Crystal record: AlPtCu (Imm2)

AlPtCu was modelled from RuPtCu (Imm2; itself made from Pt by substitution) by replacing Ru by Al.

VASP relaxed the cell in PBEsol, with PBE PAW potentials (Al, Cu, Pt), a 500 eV cutoff, Gaussian smearing of 0.1 eV. A copy was also relaxed with the machine-learned potential PET-OMat-S.

Computing times, on virtual CPUs of a shared server
Method | k-points | One run
PBEsol (VASP) | 13×13×13 | 82 s on 1 CPU
r2SCAN (VASP) | 13×13×13 | 4.7 min on 2 CPUs
PET-OMat-S | n/a | under 1 s on 1 CPU
One run is the wall time to compute the 3-atom cell from scratch, at fixed geometry with those k-points, plus any analysis of its bands, orbitals and charges, which differs between methods.

The plasma energy is the unscreened one, from the bands' slopes on the Fermi surface, which was sampled on a fine grid of its own, and not on the k-mesh. It is not the plasmon's energy, which is shifted by transitions between bands. Among metals that have been measured, Drude fits to optical data mostly come within 10% of such values for simple and noble metals. They are up to about 40% lower for transition metals and their compounds, and lower still for strongly correlated ones. The mean over directions is a root mean square. Spin-orbit coupling can matter with Pt: in tests on metals with 5d elements, it lowered the plasma energy by 5% typically and 17% at most. The product ρλ of resistivity and mean free path follows from the Fermi surface alone, which was sampled on a fine grid of its own, and not on the k-mesh. It assumes one mean free path λ for all electrons, and gives neither ρ nor λ by itself. The smaller it is, the less resistivity a thin film's or wire's surfaces add. As a guide to real films it is rough: among metals that have been measured, fits to resistivity against thickness match it for some, and are larger for most, at times tenfold. The mean over directions is a harmonic one. Spin-orbit coupling can matter with Pt: in tests on W and Pt, it raised ρλ by 10 to 25%.

The crystal is orthorhombic, Imm2 (No. 44), with a = 2.783 Å, b = 3.539 Å, c = 8.151 Å. Its sites are Cu 2a (0, 0, 0.005); Al 2a (0, 0, 0.666); Pt 2a (0, 0, 0.329).

Property | PBEsol | PET-OMat-S
Formation energy (eV/atom) | −0.613 | −0.604
Volume per atom (Å³) | 13.38 | 13.80
Drude plasma energy (mean over directions), in eV | 7.16 | n/a
Resistivity times mean free path, ρλ (mean over directions), in 10⁻¹⁶ Ω m² | 9.29 | n/a

It has no band gap in PBEsol.

At 0 K, PBEsol finds no imaginary vibration at the zone centre.